Relaxed structures: CoGa

In CoGa, a fraction x of the Ga atoms was replaced by Hf. Every composition used one cell of 8 atoms with 4 of these sites, and the atoms and the lattice relaxed.

CoGa (Pm-3m), relaxed in HSE12 (our DFT code):
{"group": "Pm-3m", "cell": {"a": 2.83}, "sites": [["Co", "1a", 0, 0, 0], ["Ga", "1b", 0.5, 0.5, 0.5]]}

CoGa (Pm-3m), relaxed in BLYP (SIESTA):
{"group": "Pm-3m", "cell": {"a": 2.94}, "sites": [["Co", "1a", 0, 0, 0], ["Ga", "1b", 0.5, 0.5, 0.5]]}

Co4HfGa3 (Im-3m), spin-polarized, relaxed in PBEsol (our DFT code):
{"group": "Im-3m", "cell": {"a": 5.827}, "sites": [["Co", "8c", 0.25, 0.25, 0.25], ["Ga", "6b", 0, 0, 0.5], ["Hf", "2a", 0, 0, 0]]}

Co4HfGa3 (Im-3m), spin-polarized, relaxed in HSE12 (our DFT code) (doubtful):
{"group": "Im-3m", "cell": {"a": 6.118}, "sites": [["Co", "8c", 0.25, 0.25, 0.25], ["Ga", "6b", 0, 0, 0.5], ["Hf", "2a", 0, 0, 0]]}

Co4HfGa3 (Im-3m), spin-polarized, relaxed in HSE06 (our DFT code) (doubtful):
{"group": "Im-3m", "cell": {"a": 6.059}, "sites": [["Co", "8c", 0.25, 0.25, 0.25], ["Ga", "6b", 0, 0, 0.5], ["Hf", "2a", 0, 0, 0]]}

Co2HfGa (P4/mmm), relaxed in vdW-DF3-opt2 (Quantum ESPRESSO):
{"group": "P4/mmm", "cell": {"a": 4.037, "c": 3.285}, "sites": [["Co", "2f", 0, 0.5, 0], ["Ga", "1b", 0, 0, 0.5], ["Hf", "1d", 0.5, 0.5, 0.5]]}

Co2HfGa (P4/mmm), relaxed in r2SCAN+rVV10 (our DFT code):
{"group": "P4/mmm", "cell": {"a": 4.016, "c": 3.287}, "sites": [["Co", "2f", 0, 0.5, 0], ["Ga", "1b", 0, 0, 0.5], ["Hf", "1d", 0.5, 0.5, 0.5]]}

Co2HfGa (P4/mmm), relaxed in HSE12 (our DFT code):
{"group": "P4/mmm", "cell": {"a": 4.037, "c": 3.27}, "sites": [["Co", "2f", 0, 0.5, 0], ["Ga", "1b", 0, 0, 0.5], ["Hf", "1d", 0.5, 0.5, 0.5]]}

Co2HfGa (P4/mmm), relaxed in HSE06 (our DFT code):
{"group": "P4/mmm", "cell": {"a": 4.034, "c": 3.29}, "sites": [["Co", "2f", 0, 0.5, 0], ["Ga", "1b", 0, 0, 0.5], ["Hf", "1d", 0.5, 0.5, 0.5]]}

Co2HfGa (P4/mmm), relaxed in BLYP (SIESTA):
{"group": "P4/mmm", "cell": {"a": 4.156, "c": 3.344}, "sites": [["Co", "2f", 0, 0.5, 0], ["Ga", "1b", 0, 0, 0.5], ["Hf", "1d", 0.5, 0.5, 0.5]]}

Co4Hf3Ga (Im-3m), spin-polarized, relaxed in PBEsol (our DFT code):
{"group": "Im-3m", "cell": {"a": 6.1}, "sites": [["Co", "8c", 0.25, 0.25, 0.25], ["Ga", "2a", 0, 0, 0], ["Hf", "6b", 0, 0, 0.5]]}

Co4Hf3Ga (Im-3m), spin-polarized, relaxed in HSE12 (our DFT code):
{"group": "Im-3m", "cell": {"a": 6.311}, "sites": [["Co", "8c", 0.25, 0.25, 0.25], ["Ga", "2a", 0, 0, 0], ["Hf", "6b", 0, 0, 0.5]]}

Co4Hf3Ga (Im-3m), spin-polarized, relaxed in HSE06 (our DFT code):
{"group": "Im-3m", "cell": {"a": 6.267}, "sites": [["Co", "8c", 0.25, 0.25, 0.25], ["Ga", "2a", 0, 0, 0], ["Hf", "6b", 0, 0, 0.5]]}

CoHf (Pm-3m), spin-polarized, relaxed in r2SCAN+rVV10 (our DFT code):
{"group": "Pm-3m", "cell": {"a": 3.158}, "sites": [["Co", "1a", 0, 0, 0], ["Hf", "1b", 0.5, 0.5, 0.5]]}

CoHf (Pm-3m), spin-polarized, relaxed in HSE12 (our DFT code):
{"group": "Pm-3m", "cell": {"a": 3.217}, "sites": [["Co", "1a", 0, 0, 0], ["Hf", "1b", 0.5, 0.5, 0.5]]}
